Monoclinic Ca2MoRuO6 from first principles

Ca2MoRuO6 was modelled from CaIrO3 (Cmc21) by replacing 50% of the Ir by Ru in an ordered pattern, then replacing Ir by Mo.

How was it computed?
Structure relaxed by r2SCAN in the program VASP. Relaxed separately: PBEsol (Quantum ESPRESSO) and the machine-learned potential PET-OMat-S.

Computing times, on virtual CPUs of a shared AMD EPYC server
Method | k-points | One run
r2SCAN (VASP) | 10×10×4 | not given
r2SCAN (GPAW) | 10×10×4 | 19 min on 8 CPUs
PBEsol (Quantum ESPRESSO) | 10×10×4 | not given
r2SCAN+rVV10 (VASP) | 10×10×4 | not given
mBEEF (VASP) | 10×10×4 | not given
HSE06 (VASP) | 6×6×2 | not given
HSE03 (VASP) | 6×6×2 | not given
PET-OMat-S | n/a | under 1 s on 1 CPU
PBEsol+DMFT (w2dynamics) | 12×12×6 | not given
One run is the wall time to compute the 10-atom cell from scratch, at fixed geometry with those k-points, plus any analysis of its bands, orbitals and charges, which differs between methods. DMFT's k-points and times are for primitive cells, which can have fewer atoms, and one run covers its bands and all the iterations of its loop.

The density of states is a broadened average over interpolated bands, and can be 20% or more from the value at the Fermi level itself.

Where are the atoms?
The crystal is monoclinic (C2/m). Its primitive cell in JSON:
{"lattice_angstrom": [[1.4806, -5.1067, 0.0118], [1.4806, 5.1067, -0.0118], [0.0, -0.0173, 7.4021]], "species": ["O", "O", "O", "O", "O", "O", "Ca", "Ca", "Ru", "Mo"], "fractional": [[0.059, 0.941, 0.0193], [0.941, 0.059, 0.4997], [0.3637, 0.6363, 0.8099], [0.6349, 0.3651, 0.3176], [0.3651, 0.6349, 0.2015], [0.6363, 0.3637, 0.7091], [0.7467, 0.2533, 0.9985], [0.2533, 0.7467, 0.5206], [0.0, 0.0, 0.7595], [0.0, 0.0, 0.2595]]}

What does the calculation predict?
Property | r2SCAN | PBEsol | PET-OMat-S
Formation energy (eV/atom) | −2.332 | −2.186 | n/a
Volume per atom (Å³) | 11.19 | 10.91 | 11.79
Density of states at E_F (states/eV per atom) | 0.50 | 0.57 | n/a

It has no band gap in r2SCAN, and the states at the Fermi level are mainly Ru d. Dynamical mean-field theory (PBEsol+DMFT in w2dynamics; U = 3.7 eV and J = 0.53 eV on Mo d; U = 4.8 eV and J = 0.62 eV on Ru d; a static U of 8 eV on O p) describes the paramagnet at 600 K. Such results depend on U and J, and some true Mott insulators stay metals. The paramagnet is a Fermi liquid. It has a mass enhancement of 1.8 and no large unscreened d moment.

What is known of its stability?
At 0 K, PET-OMat-S finds it unstable, with imaginary vibration at the zone centre (down to 296i cm⁻¹).